Trigonal Pr2Cr3Fe12Sn2 from first principles

The starting structure is that of Pr2Fe15Al2 (R-3m), with the Fe on one of its sites replaced by Cr, and Al replaced by Sn.

VASP relaxed the atoms and the lattice in PBE, with PBE PAW potentials (Cr_pv, Fe_pv, Sn_d, Pr_3), a 520 eV cutoff, Gaussian smearing of 0.1 eV and 4×4×4 k-points along the computed cell's own vectors. The spins are collinear and spin–orbit coupling is left out, so no moment has an orbital part. An atom's moment is the part within a sphere round it, so the atoms' moments needn't add up to the cell's. In a test, such moments on V to Ni lay typically 0.2 to 0.4 μB from measured ordered moments.

Computing times, on virtual CPUs of a shared Intel Xeon server
Method | k-points | Work | Runs | Total CPU time
PBE (VASP) | 4×4×4 | 1 cell of 19 atoms, relaxed | 3 | 2.1 h
A total includes any relaxation, mostly from another method's geometry, and further runs for band edges, spin states, other properties or references, whose cells and meshes can differ.

The 4f electrons of Pr are frozen in the core, as in Pr³⁺, so no computed moment includes theirs. By Hund's rules the free ion has 3.2 μB, from spin and orbit together, and a crystal's field can lower that. The PBE formation energy is against the pure elements, each relaxed by the same method, and has no fitted corrections. In a test on known compounds, such values lay typically 0.05 eV per atom from measured enthalpies, and over 0.18 in one case of ten.

Property | Method and value
Net spin moment of the 19-atom cell, without the 4f electrons of Pr | PBE gives 19.95 μB
Formation energy | PBE gives 0.152 eV/atom
Volume | PBE gives 14.89 Å³ per atom

In PBE the state given has antiparallel spins that don't cancel, and no gap or one of under 0.1 eV. Its spins started with sizes of 3 μB on Cr and 3 μB on Fe. The crystal was relaxed from a start with parallel spins. No other order was tried, so the true one is left open. The relaxation kept the symmetry of the atoms and their starting spins. Any distortions of under 0.02 Å were then averaged out.

As the formation energy is positive, the crystal is unstable against its elements in this method.

The crystal is trigonal (R-3m). Its 19-atom cell in JSON:
{"lattice_angstrom": [[4.3802, 2.5289, 4.2566], [-4.3802, 2.5289, 4.2566], [0.0, -5.0578, 4.2566]], "species": ["Cr", "Cr", "Cr", "Fe", "Fe", "Fe", "Fe", "Fe", "Fe", "Fe", "Fe", "Fe", "Fe", "Fe", "Fe", "Sn", "Sn", "Pr", "Pr"], "fractional": [[0.0, 0.5, 0.0], [0.0, 0.0, 0.5], [0.5, 0.0, 0.0], [0.3037, 0.0, 0.6963], [0.6963, 0.3037, 0.0], [0.0, 0.6963, 0.3037], [0.3037, 0.6963, 0.0], [0.0, 0.3037, 0.6963], [0.6963, 0.0, 0.3037], [0.3421, 0.8413, 0.3421], [0.3421, 0.3421, 0.8413], [0.8413, 0.3421, 0.3421], [0.6579, 0.1587, 0.6579], [0.6579, 0.6579, 0.1587], [0.1587, 0.6579, 0.6579], [0.892, 0.892, 0.892], [0.108, 0.108, 0.108], [0.6435, 0.6435, 0.6435], [0.3565, 0.3565, 0.3565]]}

Spin moments in μB, without the 4f electrons of Pr, in the same order of atoms:
PBE: −1.76 −1.76 −1.76 2.29 2.29 2.29 2.29 2.29 2.29 2.16 2.16 2.16 2.16 2.16 2.16 −0.04 −0.04 −0.19 −0.19